Relaxed structures: Y3RuI3

In Y3RuI3, one Y atom in 12 (12-fold site) was replaced by Sc, La or Ta. All runs used one cell of 28 atoms, in which the atoms and the lattice relaxed.

Y3RuI3 (P21/m), relaxed in r2SCAN (VASP):
{"group": "P2_1/m", "cell": {"a": 8.797, "b": 4.235, "c": 12.287, "beta": 93.97}, "sites": [["I", "2e", 0.1428, 0.75, 0.6076], ["I", "2e", 0.3576, 0.25, 0.3665], ["I", "2e", 0.424, 0.25, 0.8667], ["Ru", "2e", 0.0547, 0.75, 0.0946], ["Y", "2e", 0.1024, 0.75, 0.3187], ["Y", "2e", 0.1288, 0.75, 0.8732], ["Y", "2e", 0.2605, 0.25, 0.1057]]}

Y3RuI3 (P21/m), relaxed in PBEsol (VASP):
{"group": "P2_1/m", "cell": {"a": 8.629, "b": 4.164, "c": 11.978, "beta": 94.38}, "sites": [["I", "2e", 0.1479, 0.75, 0.6045], ["I", "2e", 0.3609, 0.25, 0.3681], ["I", "2e", 0.4293, 0.25, 0.8645], ["Ru", "2e", 0.0522, 0.75, 0.0933], ["Y", "2e", 0.1009, 0.75, 0.3214], ["Y", "2e", 0.1337, 0.75, 0.8723], ["Y", "2e", 0.2635, 0.25, 0.1048]]}

Y3RuI3 (P21/m), relaxed in vdW-DF3-opt1 (Quantum ESPRESSO):
{"group": "P2_1/m", "cell": {"a": 8.625, "b": 4.171, "c": 11.988, "beta": 94.76}, "sites": [["I", "2e", 0.1488, 0.75, 0.606], ["I", "2e", 0.3651, 0.25, 0.371], ["I", "2e", 0.4268, 0.25, 0.8635], ["Ru", "2e", 0.0555, 0.75, 0.095], ["Y", "2e", 0.1033, 0.75, 0.3227], ["Y", "2e", 0.1314, 0.75, 0.8731], ["Y", "2e", 0.2664, 0.25, 0.1065]]}

Sc substituting for Y (12-fold site) in Y3RuI3 (P21/m), 1 in 12, relaxed in r2SCAN (VASP):
28
Lattice="0 -8.4448 0 8.7912 0 0.0158 -0.8297 4.2224 12.2677" pbc="T T T"
Ru 0.4 -5.278 1.179
Ru 0.398 -1.056 1.177
Y 2.203 -7.402 1.306
Y 2.203 -3.154 1.306
Y 7.541 -7.397 1.589
I 4.949 -5.278 1.649
Y 7.541 -3.159 1.589
I 4.94 -1.056 1.677
Sc 0.629 -5.278 3.687
Y 0.632 -1.056 3.936
I 2.748 -3.252 4.476
I 2.748 1.141 4.476
I 7.285 -3.238 4.818
I 7.285 1.127 4.818
I 0.766 -5.278 7.519
I 0.768 -1.056 7.466
I 5.127 -5.278 7.791
I 5.142 -1.056 7.768
Y 7.338 -3.173 8.375
Y 7.338 1.061 8.375
I 3.016 -3.168 10.651
Y 0.409 -1.056 10.723
I 3.016 1.057 10.651
Y 0.412 3.167 10.713
Y 5.754 -1.056 10.991
Y 5.756 3.167 10.99
Ru 7.558 -3.167 11.136
Ru 7.558 1.056 11.136

Sc substituting for Y (12-fold site) in Y3RuI3 (P21/m), 1 in 12, relaxed in PBEsol (VASP):
28
Lattice="0 -8.3119 0 8.6316 0 -0.012 -0.8528 4.156 11.9313" pbc="T T T"
Ru 0.373 -5.195 1.141
Ru 0.371 -1.039 1.127
Y 2.185 -7.279 1.252
Y 2.185 -3.111 1.252
Y 7.359 -7.278 1.53
Y 7.359 -3.111 1.53
I 4.81 -5.195 1.616
I 4.803 -1.039 1.643
Sc 0.589 -5.195 3.64
Y 0.595 -1.039 3.851
I 2.706 -3.204 4.372
I 2.706 1.126 4.372
I 7.099 -3.188 4.705
I 7.099 1.11 4.705
I 0.761 -5.195 7.238
I 0.775 -1.039 7.219
I 4.985 -5.195 7.539
I 4.999 -1.039 7.514
Y 7.193 -3.122 8.088
Y 7.193 1.044 8.088
I 2.972 -3.117 10.316
I 2.972 1.039 10.316
Y 0.409 -1.039 10.415
Y 0.414 3.117 10.403
Y 5.587 -1.039 10.677
Y 5.59 3.117 10.68
Ru 7.406 -3.118 10.82
Ru 7.406 1.04 10.82

La substituting for Y (12-fold site) in Y3RuI3 (P21/m), 1 in 12, relaxed in r2SCAN (VASP):
28
Lattice="0 -8.5612 0 8.9083 0 0.001 -0.862 4.2806 12.1534" pbc="T T T"
Y 2.291 -7.611 1.246
Y 2.291 -3.09 1.246
Ru 0.46 -1.07 1.161
Ru 0.448 -5.351 1.262
Y 7.617 -7.595 1.513
Y 7.617 -3.107 1.513
I 5.071 -5.351 1.614
I 5.029 -1.07 1.591
La 0.586 -5.351 3.737
Y 0.647 -1.07 3.926
I 2.905 -3.144 4.418
I 2.905 1.004 4.418
I 7.24 -3.118 4.747
I 7.24 0.978 4.747
I 0.689 -5.351 7.386
I 0.716 -1.07 7.431
I 5.222 -5.351 7.679
I 5.203 -1.07 7.756
Y 7.41 -3.196 8.31
Y 7.41 1.056 8.31
I 2.983 -3.209 10.515
I 2.983 1.069 10.515
Y 0.429 3.21 10.576
Y 0.378 -1.07 10.731
Y 5.797 3.21 10.847
Y 5.846 -1.07 10.931
Ru 7.617 -3.253 11.018
Ru 7.617 1.113 11.018

La substituting for Y (12-fold site) in Y3RuI3 (P21/m), 1 in 12, relaxed in PBEsol (VASP):
28
Lattice="0 -8.4027 0 8.6855 0 -0.0422 -0.8994 4.2014 11.8935" pbc="T T T"
Ru 0.399 -1.05 1.112
Y 2.223 -7.445 1.198
Ru 0.381 -5.252 1.178
Y 2.223 -3.059 1.198
Y 7.368 -7.43 1.465
Y 7.368 -3.074 1.465
I 4.861 -5.252 1.58
I 4.849 -1.05 1.561
La 0.554 -5.252 3.726
Y 0.592 -1.05 3.854
I 2.854 -3.082 4.333
I 2.854 0.982 4.333
I 6.991 -3.07 4.659
I 6.991 0.97 4.659
I 0.7 -5.252 7.198
I 0.714 -1.05 7.223
I 5.014 -5.252 7.468
I 5 -1.05 7.527
Y 7.198 -3.139 8.056
Y 7.198 1.039 8.056
I 2.931 -3.147 10.248
I 2.931 1.046 10.248
Y 0.412 3.151 10.337
Y 0.374 -1.05 10.453
Y 5.585 3.151 10.595
Y 5.62 -1.05 10.657
Ru 7.411 -3.181 10.766
Ru 7.411 1.08 10.766

La substituting for Y (12-fold site) in Y3RuI3 (P21/m), 1 in 12, relaxed in vdW-DF3-opt1 (Quantum ESPRESSO):
28
Lattice="0 -8.4034 0 8.6659 0 -0.0715 -0.9375 4.2017 11.9327" pbc="T T T"
Ru 0.417 -1.05 1.131
Y 2.238 -7.427 1.22
Ru 0.407 -5.252 1.163
Y 2.238 -3.078 1.22
Y 7.383 -7.408 1.428
Y 7.383 -3.096 1.428
I 4.858 -5.252 1.581
I 4.85 -1.05 1.559
La 0.568 -5.252 3.799
Y 0.6 -1.05 3.869
I 2.876 -3.08 4.379
I 2.876 0.979 4.379
I 6.948 -3.071 4.632
I 6.948 0.97 4.632
I 0.695 -5.252 7.252
I 0.696 -1.05 7.255
I 4.932 -5.252 7.445
I 4.921 -1.05 7.496
Y 7.132 -3.142 8.038
Y 7.132 1.041 8.038
I 2.873 -3.145 10.261
I 2.873 1.044 10.261
Y 0.344 3.151 10.391
Y 0.316 -1.05 10.48
Y 5.535 -1.05 10.639
Y 5.506 3.151 10.594
Ru 7.325 -3.177 10.743
Ru 7.325 1.076 10.743

Ta substituting for Y (12-fold site) in Y3RuI3 (P21/m), 1 in 12, spin-polarized, relaxed in r2SCAN (VASP):
28
Lattice="0 -8.4099 0 8.8017 0 0.0278 -0.815 4.2049 12.3628" pbc="T T T"
Ru 0.356 -5.256 1.098
Ru 0.381 -1.051 1.175
Y 2.191 -7.4 1.325
Y 2.191 -3.112 1.325
Y 7.477 -7.411 1.654
I 4.926 -5.256 1.672
Y 7.477 -3.101 1.654
I 4.9 -1.051 1.751
Ta 0.556 -5.256 3.424
Y 0.622 -1.051 3.963
I 2.657 -3.323 4.482
I 2.657 1.221 4.482
I 7.364 -3.289 4.855
I 7.364 1.186 4.855
I 0.796 -1.051 7.535
I 0.796 -5.256 7.642
I 5.173 -5.256 7.881
I 5.197 -1.051 7.851
Y 7.389 -3.161 8.493
Y 7.389 1.059 8.493
I 3.057 -3.167 10.766
Y 0.504 -1.051 10.77
I 3.057 1.064 10.766
Y 0.488 3.154 10.794
Y 5.826 -1.051 11.118
Y 5.818 3.154 11.092
Ru 7.604 -3.156 11.276
Ru 7.604 1.053 11.276

Ta substituting for Y (12-fold site) in Y3RuI3 (P21/m), 1 in 12, spin-polarized, relaxed in PBEsol (VASP):
28
Lattice="0 -8.2468 0 8.6253 0 0.0051 -0.8294 4.1234 12.0187" pbc="T T T"
Ru 0.325 -5.154 1.12
Ru 0.354 -1.031 1.109
Y 2.154 -7.224 1.276
Y 2.154 -3.085 1.276
Y 7.3 -7.251 1.605
I 4.777 -5.154 1.636
Y 7.3 -3.057 1.605
I 4.759 -1.031 1.72
Ta 0.534 -5.154 3.481
Y 0.596 -1.031 3.876
I 2.618 -3.283 4.381
I 2.618 1.221 4.381
I 7.186 -3.256 4.744
I 7.186 1.194 4.744
I 0.806 -1.031 7.265
I 0.805 -5.154 7.354
I 4.998 -5.154 7.624
I 5.034 -1.031 7.563
Y 7.225 -3.105 8.187
Y 7.225 1.043 8.187
I 3.016 -3.102 10.419
Y 0.495 -1.031 10.439
I 3.016 1.041 10.419
Y 0.487 3.093 10.477
Y 5.634 -1.031 10.775
Y 5.654 3.093 10.776
Ru 7.444 -3.082 10.949
Ru 7.444 1.021 10.949
